Monoclinic Bi4S4I3Cl from first principles

Bi4S4I3Cl was modelled from BiSeI (P63mc) by replacing 25% of the I by Cl in an ordered pattern, then replacing Se by S.

r2SCAN+D3(BJ): meta-GGA DFT (our DFT code), gave the structure
HSE06+D3(BJ): hybrid DFT (VASP), at the r2SCAN+D3(BJ) geometry
rVV10: plane-wave DFT (our DFT code), relaxed for itself

Computing times, on virtual CPUs of a shared Intel Xeon server
Method | k-points | One run
r2SCAN+D3(BJ) (our DFT code) | 6×4×6 | 3.4 min on 4 CPUs
rVV10 (our DFT code) | 6×4×6 | 4.3 min on 2 CPUs
SCAN0 (VASP) | 3×2×3 | not given
HSE06+D3(BJ) (VASP) | 3×2×3 | not given
One run is the wall time to compute the 12-atom cell from scratch, at fixed geometry with those k-points, plus any analysis of its bands, orbitals and charges, which differs between methods.

Spin-orbit coupling is left out of the properties listed below, though the crystal holds Bi and I. The formation energy's elemental references include the I2 molecule and the S8 molecule.

Monoclinic, Cm (No. 8), with a = 27.256 Å, b = 4.117 Å, c = 7.102 Å, β = 105.1°
S 2a (0.1949, 0, 0.527), 2a (0.6938, 0, 0.030), 2a (0.9491, 0, 0.618), 2a (0.4481, 0, 0.113)
Cl 2a (0.0662, 0, 0.068)
I 2a (0.5828, 0, 0.577), 2a (0.3293, 0, 0.329), 2a (0.8285, 0, 0.831)
Bi 2a (0.0000, 0, 0.332), 2a (0.5011, 0, 0.836), 2a (0.7465, 0, 0.413), 2a (0.2454, 0, 0.913)

Band gap (eV): r2SCAN+D3(BJ) gives 1.81, HSE06+D3(BJ) gives 2.18, rVV10 gives 1.39
Formation energy (eV/atom): r2SCAN+D3(BJ) gives −0.662, rVV10 gives −0.680
Volume per atom (Å³): r2SCAN+D3(BJ) gives 32.06, rVV10 gives 32.47
Bulk modulus (GPa): rVV10 gives 24

In r2SCAN+D3(BJ) the gap is indirect; the valence edge is mainly S p and I p; the conduction edge is mainly Bi p. SCAN0 typically makes a semiconductor's gap 0.7 eV too wide. The hybrid SCAN0 in the program VASP disagrees on the band gap, giving 2.94 eV.

At 0 K, r2SCAN+D3(BJ) finds no imaginary vibration at the zone centre.